Relaxed structures: Ti4C3S

The amount of N in Ti4C3S was varied, by putting it in place of one C atom (site 2 of 2) in cells of 48 and 16 atoms. In each cell the atoms and the lattice relaxed.

Ti4C3S (P63/mmc), relaxed in PBEsol:
{"group": "P6_3/mmc", "cell": {"a": 3.112, "c": 20.962}, "sites": [["C", "2a", 0, 0, 0], ["C", "4f", "1/3", "2/3", 0.6177], ["S", "2c", "1/3", "2/3", 0.25], ["Ti", "4e", 0, 0, 0.1684], ["Ti", "4f", "1/3", "2/3", 0.0563]]}

Ti4C3S (P63/mmc), relaxed in r2SCAN+D3(BJ):
{"group": "P6_3/mmc", "cell": {"a": 3.125, "c": 21.048}, "sites": [["C", "2a", 0, 0, 0], ["C", "4f", "1/3", "2/3", 0.6181], ["S", "2c", "1/3", "2/3", 0.25], ["Ti", "4e", 0, 0, 0.1682], ["Ti", "4f", "1/3", "2/3", 0.0561]]}

Ti4C3S (P63/mmc), relaxed in HSE06:
{"group": "P6_3/mmc", "cell": {"a": 3.119, "c": 21.047}, "sites": [["C", "2a", 0, 0, 0], ["C", "4f", "1/3", "2/3", 0.6181], ["S", "2c", "1/3", "2/3", 0.25], ["Ti", "4e", 0, 0, 0.1679], ["Ti", "4f", "1/3", "2/3", 0.056]]}

N substituting for C (site 2 of 2) in Ti4C3S (P63/mmc), 5.56% N, relaxed in r2SCAN:
{"group": "P31m", "cell": {"a": 5.434, "c": 21.14}, "sites": [["C", "1a", 0, 0, 0.8815], ["C", "2b", "1/3", "2/3", 0.6179], ["C", "2b", "1/3", "2/3", 0.8816], ["C", "3c", 0, 0.3334, 0.1182], ["C", "3c", 0, 0.3334, 0.3822], ["C", "3c", 0, 0.6667, 0.9999], ["C", "3c", 0, 0.6668, 0.5004], ["N", "1a", 0, 0, 0.6185], ["S", "1a", 0, 0, 0.2503], ["S", "2b", "1/3", "2/3", 0.2502], ["S", "3c", 0, 0.3337, 0.7493], ["Ti", "1a", 0, 0, 0.0559], ["Ti", "1a", 0, 0, 0.4446], ["Ti", "2b", "1/3", "2/3", 0.056], ["Ti", "2b", "1/3", "2/3", 0.4446], ["Ti", "3c", 0, 0.3335, 0.9437], ["Ti", "3c", 0, 0.334, 0.5564], ["Ti", "3c", 0, 0.6666, 0.8316], ["Ti", "3c", 0, 0.6667, 0.1681], ["Ti", "3c", 0, 0.6667, 0.3324], ["Ti", "3c", 0, 0.6671, 0.6674]]}

N substituting for C (site 2 of 2) in Ti4C3S (P63/mmc), 5.56% N, relaxed in PBEsol:
{"group": "P31m", "cell": {"a": 5.384, "c": 20.958}, "sites": [["C", "1a", 0, 0, 0.118], ["C", "2b", "1/3", "2/3", 0.1179], ["C", "2b", "1/3", "2/3", 0.3826], ["C", "3c", 0, 0.3333, 0.0001], ["C", "3c", 0, 0.3333, 0.4996], ["C", "3c", 0, 0.6666, 0.6173], ["C", "3c", 0, 0.6666, 0.8824], ["N", "1a", 0, 0, 0.3823], ["S", "1a", 0, 0, 0.7497], ["S", "2b", "1/3", "2/3", 0.7497], ["S", "3c", 0, 0.6661, 0.2506], ["Ti", "1a", 0, 0, 0.5557], ["Ti", "1a", 0, 0, 0.9439], ["Ti", "2b", "1/3", "2/3", 0.5556], ["Ti", "2b", "1/3", "2/3", 0.9438], ["Ti", "3c", 0, 0.3322, 0.3323], ["Ti", "3c", 0, 0.3333, 0.8316], ["Ti", "3c", 0, 0.3333, 0.6679], ["Ti", "3c", 0, 0.3334, 0.1687], ["Ti", "3c", 0, 0.6665, 0.0565], ["Ti", "3c", 0, 0.6671, 0.4434]]}

N substituting for C (site 2 of 2) in Ti4C3S (P63/mmc), 5.56% N, relaxed in r2SCAN+D3(BJ):
{"group": "P31m", "cell": {"a": 5.407, "c": 21.038}, "sites": [["C", "1a", 0, 0, 0.1185], ["C", "2b", "1/3", "2/3", 0.1184], ["C", "2b", "1/3", "2/3", 0.3822], ["C", "3c", 0, 0.3333, 0.4996], ["C", "3c", 0, 0.3333, 0.0001], ["C", "3c", 0, 0.6666, 0.6178], ["C", "3c", 0, 0.6666, 0.8819], ["N", "1a", 0, 0, 0.3816], ["S", "1a", 0, 0, 0.7497], ["S", "2b", "1/3", "2/3", 0.7498], ["S", "3c", 0, 0.6663, 0.2507], ["Ti", "1a", 0, 0, 0.5555], ["Ti", "1a", 0, 0, 0.944], ["Ti", "2b", "1/3", "2/3", 0.5555], ["Ti", "2b", "1/3", "2/3", 0.9439], ["Ti", "3c", 0, 0.3328, 0.3324], ["Ti", "3c", 0, 0.3333, 0.8316], ["Ti", "3c", 0, 0.3333, 0.6678], ["Ti", "3c", 0, 0.3334, 0.1686], ["Ti", "3c", 0, 0.6662, 0.4435], ["Ti", "3c", 0, 0.6665, 0.0564]]}

N substituting for C (site 2 of 2) in Ti4C3S (P63/mmc), 5.56% N, relaxed in HSE06:
{"group": "P31m", "cell": {"a": 5.395, "c": 21.038}, "sites": [["C", "1a", 0, 0, 0.1184], ["C", "2b", "1/3", "2/3", 0.1183], ["C", "2b", "1/3", "2/3", 0.3823], ["C", "3c", 0, 0.3332, 0.4997], ["C", "3c", 0, 0.3333, 0.0001], ["C", "3c", 0, 0.6665, 0.6177], ["C", "3c", 0, 0.6666, 0.8819], ["N", "1a", 0, 0, 0.3817], ["S", "1a", 0, 0, 0.7497], ["S", "2b", "1/3", "2/3", 0.7498], ["S", "3c", 0, 0.6664, 0.2507], ["Ti", "1a", 0, 0, 0.5553], ["Ti", "1a", 0, 0, 0.9441], ["Ti", "2b", "1/3", "2/3", 0.5554], ["Ti", "2b", "1/3", "2/3", 0.944], ["Ti", "3c", 0, 0.3331, 0.3326], ["Ti", "3c", 0, 0.3332, 0.8319], ["Ti", "3c", 0, 0.3333, 0.6676], ["Ti", "3c", 0, 0.3335, 0.1684], ["Ti", "3c", 0, 0.666, 0.4436], ["Ti", "3c", 0, 0.6664, 0.0563]]}

N substituting for C (site 2 of 2) in Ti4C3S (P63/mmc), 16.7% N, relaxed in r2SCAN:
16
Lattice="3.1262 0 0 -1.5631 2.7074 0 0 0 21.165" pbc="T T T"
Ti 0 1.805 1.182
C 1.563 0.902 2.496
Ti 0 0 3.559
S 0 1.805 5.297
Ti 0 0 7.03
C 1.563 0.902 8.107
Ti 0 1.805 9.404
C 0 0 10.618
Ti 1.563 0.902 11.797
N 0 1.805 13.066
Ti 0 0 14.137
S 1.563 0.902 15.842
Ti 0 0 17.592
C 0 1.805 18.651
Ti 1.563 0.902 19.966
C 0 0 21.157

N substituting for C (site 2 of 2) in Ti4C3S (P63/mmc), 16.7% N, relaxed in PBEsol:
16
Lattice="3.0974 0 0 -1.5487 2.6824 0 0 0 20.9906" pbc="T T T"
Ti 0 1.788 1.177
C 1.549 0.894 2.465
Ti 0 0 3.536
S 0 1.788 5.252
Ti 0 0 6.964
C 1.549 0.894 8.048
Ti 0 1.788 9.325
C 0 0 10.525
Ti 1.549 0.894 11.708
N 0 1.788 12.95
Ti 0 0 14.021
S 1.549 0.894 15.718
Ti 0 0 17.44
C 0 1.788 18.51
Ti 1.549 0.894 19.798
C 0 0 20.984

N substituting for C (site 2 of 2) in Ti4C3S (P63/mmc), 16.7% N, relaxed in r2SCAN+D3(BJ):
16
Lattice="3.1099 0 0 -1.5549 2.6932 0 0 0 21.0685" pbc="T T T"
Ti 0 1.795 1.179
C 1.555 0.898 2.484
Ti 0 0 3.547
S 0 1.795 5.272
Ti 0 0 6.992
C 1.555 0.898 8.07
Ti 0 1.795 9.358
C 0 0 10.569
Ti 1.555 0.898 11.747
N 0 1.795 13.004
Ti 0 0 14.08
S 1.555 0.898 15.772
Ti 0 0 17.507
C 0 1.795 18.567
Ti 1.555 0.898 19.873
C 0 0 21.061

N substituting for C (site 2 of 2) in Ti4C3S (P63/mmc), 16.7% N, relaxed in HSE06:
16
Lattice="3.0963 0 0 -1.5482 2.6815 0 0 0 21.1355" pbc="T T T"
Ti 0 1.788 1.179
C 1.548 0.894 2.488
Ti 0 0 3.549
S 0 1.788 5.28
Ti 0 0 7.001
C 1.548 0.894 8.1
Ti 0 1.788 9.36
C 0 0 10.606
Ti 1.548 0.894 11.778
N 0 1.788 13.026
Ti 0 0 14.161
S 1.548 0.894 15.835
Ti 0 0 17.577
C 0 1.788 18.636
Ti 1.548 0.894 19.944
C 0 0 21.131
